Orthorhombic Sr2IrZn from first principles

The starting structure is a calculated one from the Alexandria database (agm003187066).

The geometry is from r2SCAN (our DFT code, 500 eV cutoff) under symmetry constraints. Values from PBEsol (our DFT code) follow a separate relaxation.

Computing times, on virtual CPUs of a shared AMD EPYC server
Method | k-points | One run
r2SCAN (our DFT code) | 9×9×9 | 97 s on 1 CPU
PBEsol (our DFT code) | 9×9×9 | 50 s on 1 CPU
SCAN (VASP) | 9×9×9 | not given
HSE06 (our DFT code) | 7×7×7 | 97 s on 4 CPUs
HISS+SOC (our DFT code) | 7×7×7 | 8.3 min on 12 CPUs
One run is the wall time to compute the 4-atom cell from scratch, at fixed geometry with those k-points, plus any analysis of its bands, orbitals and charges, which differs between methods.

The plasma energy is the unscreened one, from the bands' slopes on the Fermi surface, which was sampled on a fine grid of its own, and not on the k-mesh. It is not the plasmon's energy, which is shifted by transitions between bands. Among metals that have been measured, Drude fits to optical data mostly come within 10% of such values for simple and noble metals. They are up to about 40% lower for transition metals and their compounds, and lower still for strongly correlated ones. The mean over directions is a root mean square. Spin-orbit coupling can matter with Ir: in tests on metals with 5d elements, it lowered the plasma energy by 5% typically and 17% at most. The resistivity is only the part that phonons cause in a perfect, ordered crystal, by the Boltzmann equation with harmonic phonons and no thermal expansion. In tests, half of 74 compounds measured 1.1 to 2 times r2SCAN's value, or 1.2 to 2.1 times PBEsol's, in part from their defects. A quarter measured more, carbides often several times as much, and a few about a third less than was computed. Spin-orbit coupling is left out, and can matter with Ir: in tests with Ta, W, Re, Ir and Pt, leaving it out put the resistivity 4 to 36% low. The mean over directions is the inverse of the mean conductivity, and is near a polycrystal's value.

Property | Method and value
Formation energy (eV/atom) | r2SCAN gives −0.300, PBEsol gives −0.206
Volume per atom (Å³) | r2SCAN gives 27.82, PBEsol gives 26.80
Resistivity from phonons at 300 K (mean over directions), in μΩ cm | r2SCAN gives 22.8, PBEsol gives 23.5
Drude plasma energy (mean over directions), in eV | r2SCAN gives 3.41, PBEsol gives 3.32

It has no band gap in r2SCAN. It has none in HSE06 or HISS+SOC either. VdW-DF2 in the program VASP disagrees on the formation energy, giving −0.562 eV/atom.

At 0 K, r2SCAN finds no imaginary vibration in a supercell of 108 atoms.

The crystal is orthorhombic (Amm2). Its primitive cell in POSCAR format:
Sr2IrZn
1.0
4.3771 0 0
0 2.2753 5.5862
0 -2.2753 5.5862
Zn Sr Ir
1 2 1
Direct
0.5 0.4104 0.4104
0 0.9997 0.9997
0.5 0.7174 0.7174
0 0.3058 0.3058